Computed properties of Li4Au2CdSn (R3m)

This crystal was built from Li4Au2PbSn (R3m; itself made from Li2AuPb by substitution) by replacing Pb by Cd.

The geometry is from PBEsol (Quantum ESPRESSO, 60 Ry cutoff) under symmetry constraints. Values from the machine-learned potential MACE-MPA-0 and revPBE (GPAW) follow a separate relaxation.

Computing times, on virtual CPUs of a shared server
Method | k-points | One run
PBEsol (Quantum ESPRESSO) | 10×10×10 | 3.3 min on 8 CPUs
revPBE (GPAW) | 10×10×10 | not given
r2SCAN (VASP) | 10×10×10 | not given
MACE-MPA-0 | n/a | under 1 s on 1 CPU
One run is the wall time to compute the 8-atom cell from scratch, at fixed geometry with those k-points, plus any analysis of its bands, orbitals and charges, which differs between methods.

The density of states is a broadened average over interpolated bands, and can be 20% or more from the value at the Fermi level itself.

The crystal is trigonal (R3m). Its primitive cell in extended XYZ format, in Å:
8
Lattice="-2.2677 3.9278 0 2.2677 3.9278 0 -2.2677 -1.3093 -7.4234" pbc="T T T"
Li -2.268 3.928 -2.737
Li 0 2.619 -1.857
Li -2.268 1.309 -6.547
Li -2.268 3.928 -5.566
Sn -2.268 1.309 -3.747
Au 0 5.237 -0.973
Au 0 2.619 -4.589
Cd 0 2.619 -7.39

At 0 K, MACE-MPA-0 finds no imaginary vibration in a supercell of 64 atoms.

Formation energy (eV/atom): PBEsol gives −0.487, MACE-MPA-0 gives −0.477, revPBE gives −0.474
Volume per atom (Å³): PBEsol gives 16.53, MACE-MPA-0 gives 17.43, revPBE gives 17.97
Bulk modulus (GPa): MACE-MPA-0 gives 52
Density of states at E_F (states/eV per atom): PBEsol gives 0.24, revPBE gives 0.24

It has no band gap in PBEsol.